Relaxed structures: Sn3Ge2Si3

In Sn3Ge2Si3, every Ge atom was replaced by C or Pb. Each began in the structure of Sn3Ge2Si3, and the atoms and the lattice relaxed within its symmetry.

Sn3Ge2Si3 (P3m1), relaxed in AM05 (VASP):
{"group": "P3m1", "cell": {"a": 4.148, "c": 13.949}, "sites": [["Ge", "1a", 0, 0, 0.2862], ["Ge", "1c", "2/3", "1/3", 0.7184], ["Si", "1a", 0, 0, 0.4606], ["Si", "1a", 0, 0, 0.7694], ["Si", "1c", "2/3", "1/3", 0.2345], ["Sn", "1a", 0, 0, 0.9554], ["Sn", "1c", "2/3", "1/3", 0.0487], ["Sn", "1c", "2/3", "1/3", 0.5268]]}

Sn3Ge2Si3 (P3m1), relaxed in r2SCAN+rVV10 (our DFT code):
{"group": "P3m1", "cell": {"a": 4.13, "c": 13.907}, "sites": [["Ge", "1a", 0, 0, 0.2865], ["Ge", "1c", "2/3", "1/3", 0.7182], ["Si", "1a", 0, 0, 0.4605], ["Si", "1a", 0, 0, 0.7693], ["Si", "1c", "2/3", "1/3", 0.2345], ["Sn", "1a", 0, 0, 0.9552], ["Sn", "1c", "2/3", "1/3", 0.0489], ["Sn", "1c", "2/3", "1/3", 0.527]]}

Sn3Ge2Si3 (P3m1), relaxed in SCAN+rVV10 (VASP):
{"group": "P3m1", "cell": {"a": 4.114, "c": 13.894}, "sites": [["Ge", "1a", 0, 0, 0.2868], ["Ge", "1c", "2/3", "1/3", 0.7182], ["Si", "1a", 0, 0, 0.4602], ["Si", "1a", 0, 0, 0.769], ["Si", "1c", "2/3", "1/3", 0.2348], ["Sn", "1a", 0, 0, 0.9552], ["Sn", "1c", "2/3", "1/3", 0.049], ["Sn", "1c", "2/3", "1/3", 0.5268]]}

Sn3Ge2Si3 (P3m1), relaxed in WC (SIESTA):
{"group": "P3m1", "cell": {"a": 4.165, "c": 13.993}, "sites": [["Ge", "1a", 0, 0, 0.2862], ["Ge", "1c", "2/3", "1/3", 0.7183], ["Si", "1a", 0, 0, 0.4609], ["Si", "1a", 0, 0, 0.7689], ["Si", "1c", "2/3", "1/3", 0.2349], ["Sn", "1a", 0, 0, 0.955], ["Sn", "1c", "2/3", "1/3", 0.0491], ["Sn", "1c", "2/3", "1/3", 0.5267]]}

Sn3C2Si3 (P3m1), unstable to distortion according to a learned potential, relaxed in AM05 (VASP):
{"group": "P3m1", "cell": {"a": 3.106, "c": 16.888}, "sites": [["C", "1a", 0, 0, 0.2942], ["C", "1c", "2/3", "1/3", 0.7142], ["Si", "1a", 0, 0, 0.4064], ["Si", "1a", 0, 0, 0.7452], ["Si", "1c", "2/3", "1/3", 0.2583], ["Sn", "1a", 0, 0, 0.9075], ["Sn", "1c", "2/3", "1/3", 0.0968], ["Sn", "1c", "2/3", "1/3", 0.5774]]}

Sn3C2Si3 (P3m1), unstable to distortion according to a learned potential, relaxed in r2SCAN+rVV10 (our DFT code):
{"group": "P3m1", "cell": {"a": 3.106, "c": 17.342}, "sites": [["C", "1a", 0, 0, 0.2924], ["C", "1c", "2/3", "1/3", 0.7153], ["Si", "1a", 0, 0, 0.4016], ["Si", "1a", 0, 0, 0.7463], ["Si", "1c", "2/3", "1/3", 0.2571], ["Sn", "1a", 0, 0, 0.9034], ["Sn", "1c", "2/3", "1/3", 0.1007], ["Sn", "1c", "2/3", "1/3", 0.5832]]}

Sn3C2Si3 (P3m1), unstable to distortion according to a learned potential, relaxed in SCAN+rVV10 (VASP):
{"group": "P3m1", "cell": {"a": 3.104, "c": 17.454}, "sites": [["C", "1a", 0, 0, 0.2914], ["C", "1c", "2/3", "1/3", 0.7165], ["Si", "1a", 0, 0, 0.3995], ["Si", "1a", 0, 0, 0.7469], ["Si", "1c", "2/3", "1/3", 0.2566], ["Sn", "1a", 0, 0, 0.9029], ["Sn", "1c", "2/3", "1/3", 0.1012], ["Sn", "1c", "2/3", "1/3", 0.5849]]}

Sn3C2Si3 (P3m1), unstable to distortion according to a learned potential, relaxed in HSE06 (our DFT code):
{"group": "P3m1", "cell": {"a": 3.105, "c": 17.435}, "sites": [["C", "1a", 0, 0, 0.2923], ["C", "1c", "2/3", "1/3", 0.7152], ["Si", "1a", 0, 0, 0.4004], ["Si", "1a", 0, 0, 0.7464], ["Si", "1c", "2/3", "1/3", 0.257], ["Sn", "1a", 0, 0, 0.9027], ["Sn", "1c", "2/3", "1/3", 0.1014], ["Sn", "1c", "2/3", "1/3", 0.5847]]}

Sn3C2Si3 (P3m1), unstable to distortion according to a learned potential, relaxed in WC (SIESTA):
{"group": "P3m1", "cell": {"a": 3.127, "c": 17.126}, "sites": [["C", "1a", 0, 0, 0.2939], ["C", "1c", "2/3", "1/3", 0.714], ["Si", "1a", 0, 0, 0.4055], ["Si", "1a", 0, 0, 0.7456], ["Si", "1c", "2/3", "1/3", 0.2579], ["Sn", "1a", 0, 0, 0.906], ["Sn", "1c", "2/3", "1/3", 0.0982], ["Sn", "1c", "2/3", "1/3", 0.5789]]}

Sn3Pb2Si3 (P3m1), relaxed in AM05 (VASP):
{"group": "P3m1", "cell": {"a": 4.406, "c": 14.572}, "sites": [["Pb", "1a", 0, 0, 0.2805], ["Pb", "1c", "2/3", "1/3", 0.7231], ["Si", "1a", 0, 0, 0.4671], ["Si", "1a", 0, 0, 0.7853], ["Si", "1c", "2/3", "1/3", 0.2183], ["Sn", "1a", 0, 0, 0.9638], ["Sn", "1c", "2/3", "1/3", 0.04], ["Sn", "1c", "2/3", "1/3", 0.5219]]}

Sn3Pb2Si3 (P3m1), relaxed in r2SCAN+rVV10 (our DFT code):
{"group": "P3m1", "cell": {"a": 4.378, "c": 14.499}, "sites": [["Pb", "1a", 0, 0, 0.2806], ["Pb", "1c", "2/3", "1/3", 0.7231], ["Si", "1a", 0, 0, 0.4667], ["Si", "1a", 0, 0, 0.7849], ["Si", "1c", "2/3", "1/3", 0.2189], ["Sn", "1a", 0, 0, 0.9637], ["Sn", "1c", "2/3", "1/3", 0.0402], ["Sn", "1c", "2/3", "1/3", 0.5219]]}

Sn3Pb2Si3 (P3m1), relaxed in SCAN+rVV10 (VASP):
{"group": "P3m1", "cell": {"a": 4.361, "c": 14.461}, "sites": [["Pb", "1a", 0, 0, 0.281], ["Pb", "1c", "2/3", "1/3", 0.7229], ["Si", "1a", 0, 0, 0.4665], ["Si", "1a", 0, 0, 0.7841], ["Si", "1c", "2/3", "1/3", 0.2196], ["Sn", "1a", 0, 0, 0.963], ["Sn", "1c", "2/3", "1/3", 0.0405], ["Sn", "1c", "2/3", "1/3", 0.5225]]}

Sn3Pb2Si3 (P3m1), relaxed in WC (SIESTA):
{"group": "P3m1", "cell": {"a": 4.407, "c": 14.593}, "sites": [["Pb", "1a", 0, 0, 0.2808], ["Pb", "1c", "2/3", "1/3", 0.7229], ["Si", "1a", 0, 0, 0.4669], ["Si", "1a", 0, 0, 0.7847], ["Si", "1c", "2/3", "1/3", 0.2191], ["Sn", "1a", 0, 0, 0.9633], ["Sn", "1c", "2/3", "1/3", 0.0406], ["Sn", "1c", "2/3", "1/3", 0.5217]]}

Sn3Pb2Si3 (P3m1), held on the lattice of Sn3Ge2Si3, relaxed in AM05 (VASP):
{"group": "P3m1", "cell": {"a": 4.149, "c": 13.947}, "sites": [["Pb", "1a", 0, 0, 0.2834], ["Pb", "1c", "2/3", "1/3", 0.7198], ["Si", "1a", 0, 0, 0.4679], ["Si", "1a", 0, 0, 0.7834], ["Si", "1c", "2/3", "1/3", 0.2199], ["Sn", "1a", 0, 0, 0.9608], ["Sn", "1c", "2/3", "1/3", 0.0427], ["Sn", "1c", "2/3", "1/3", 0.5222]]}

Sn3Pb2Si3 (P3m1), held on the lattice of Sn3Ge2Si3, relaxed in r2SCAN+rVV10 (our DFT code):
{"group": "P3m1", "cell": {"a": 4.131, "c": 13.899}, "sites": [["Pb", "1a", 0, 0, 0.2831], ["Pb", "1c", "2/3", "1/3", 0.7205], ["Si", "1a", 0, 0, 0.4671], ["Si", "1a", 0, 0, 0.783], ["Si", "1c", "2/3", "1/3", 0.2204], ["Sn", "1a", 0, 0, 0.9606], ["Sn", "1c", "2/3", "1/3", 0.043], ["Sn", "1c", "2/3", "1/3", 0.5223]]}

Sn3Pb2Si3 (P3m1), held on the lattice of Sn3Ge2Si3, relaxed in SCAN+rVV10 (VASP):
{"group": "P3m1", "cell": {"a": 4.113, "c": 13.898}, "sites": [["Pb", "1a", 0, 0, 0.2835], ["Pb", "1c", "2/3", "1/3", 0.7202], ["Si", "1a", 0, 0, 0.467], ["Si", "1a", 0, 0, 0.7825], ["Si", "1c", "2/3", "1/3", 0.2205], ["Sn", "1a", 0, 0, 0.9601], ["Sn", "1c", "2/3", "1/3", 0.0431], ["Sn", "1c", "2/3", "1/3", 0.5232]]}

Sn3Pb2Si3 (P3m1), held on the lattice of Sn3Ge2Si3, relaxed in HSE06 (our DFT code):
{"group": "P3m1", "cell": {"a": 4.151, "c": 13.903}, "sites": [["Pb", "1a", 0, 0, 0.2825], ["Pb", "1c", "2/3", "1/3", 0.7211], ["Si", "1a", 0, 0, 0.467], ["Si", "1a", 0, 0, 0.7829], ["Si", "1c", "2/3", "1/3", 0.2206], ["Sn", "1a", 0, 0, 0.9614], ["Sn", "1c", "2/3", "1/3", 0.0422], ["Sn", "1c", "2/3", "1/3", 0.5224]]}

Sn3Pb2Si3 (P3m1), held on the lattice of Sn3Ge2Si3, relaxed in WC (SIESTA):
{"group": "P3m1", "cell": {"a": 4.166, "c": 13.991}, "sites": [["Pb", "1a", 0, 0, 0.2833], ["Pb", "1c", "2/3", "1/3", 0.7203], ["Si", "1a", 0, 0, 0.4675], ["Si", "1a", 0, 0, 0.7827], ["Si", "1c", "2/3", "1/3", 0.2207], ["Sn", "1a", 0, 0, 0.9604], ["Sn", "1c", "2/3", "1/3", 0.0432], ["Sn", "1c", "2/3", "1/3", 0.5218]]}
